Magnetic moments of NaV2O5 (Pmn21)

The starting structure is Materials Project mp-505821.

Method
VASP relaxed the atoms and the lattice in PBE+U, with PBE PAW potentials (O, Na_pv, V_pv), a 520 eV cutoff, Gaussian smearing of 0.05 eV, U = 3.25 eV on V d and 6×5×2 k-points along the computed cell's own vectors. r2SCAN was run once at that geometry, with no U, from the same starting spins. The spins are collinear and spin–orbit coupling is left out, so no moment has an orbital part. An atom's moment is the part within a sphere round it, so the atoms' moments needn't add up to the cell's. In a test, such moments on V to Ni lay typically 0.2 to 0.4 μB from measured ordered moments. In a test, a search of spin orders like the one below ended with antiparallel spins for three in four known antiferromagnets, and with parallel ones for seven in eight ferromagnets.

Computing times, on virtual CPUs of a shared Intel Xeon server
Method | k-points | Work | Runs | Total CPU time
PBE+U (VASP) | 6×5×2 | 1 cell of 16 atoms, relaxed | 4 | 46 min
r2SCAN (VASP) | 6×5×2 | 1 cell of 16 atoms, fixed geometry | 1 | 32 min
A total includes any relaxation, mostly from another method's geometry, and further runs for band edges, spin states, other properties or references, whose cells and meshes can differ.

The PBE+U formation energy is against the pure elements, each relaxed by the same method but with no U on V. It includes the fitted corrections of Wang et al. (2021) that the Materials Project uses: −0.687 eV for each O and −1.700 eV for each V. In a test on known compounds, such values lay typically 0.05 eV per atom from measured enthalpies, and over 0.18 in one case of ten. It doesn't show whether the crystal is stable against other compounds.

Structure
The crystal is orthorhombic, Pmn21 (No. 31), with a = 3.646 Å, b = 5.129 Å, c = 11.487 Å. These and the sites are of the conventional cell, and the computed one has 16 atoms.

Element | Site | Position | Spin moment in PBE+U (μB) | Spin moment in r2SCAN (μB)
O | 2a | 0, 0.5418, 0.9926 | −0.04 | −0.07
O | 2a | 0, 0.4867, 0.3208 | −0.01 | −0.01
O | 2a | 0, 0.4754, 0.6782 | −0.01 | 0.00
O | 2a | 0, 0.0922, 0.8689 | −0.01 | −0.03
O | 2a | 0, 0.0765, 0.1276 | −0.09 | −0.10
Na | 2a | 0, 0.1271, 0.5115 | 0.00 | 0.00
V | 2a | 0, 0.3958, 0.1504 | 1.01 | 0.88
V | 2a | 0, 0.4085, 0.8496 | 0.12 | 0.27

Results
Net spin moment of the 16-atom cell: PBE+U gives 2.00 μB, r2SCAN gives 2.00 μB
Formation energy: PBE+U gives −2.409 eV/atom
Volume: PBE+U gives 13.42 Å³ per atom

In PBE+U the state given has parallel spins, and a gap at the computed k-points. Its spins started with sizes of 3 μB on V. The crystal was first relaxed from a start with parallel spins, and one other pattern of signs was then tried at that geometry. The first state is the one given. The other had antiparallel spins that cancel, and lay 1 meV per atom of V above it. So small a difference leaves the true order open. The relaxation kept the symmetry of the atoms and their starting spins. Any distortions of under 0.02 Å were then averaged out.

Experiment
The measured lattice constant a is 3.611 Å (Carpy and Galy, 1975), while PBE+U gives 3.646 Å. The measured lattice constant b is 4.797 Å (Carpy and Galy, 1975), while PBE+U gives 5.129 Å. The measured lattice constant c is 11.318 Å (Carpy and Galy, 1975), while PBE+U gives 11.487 Å.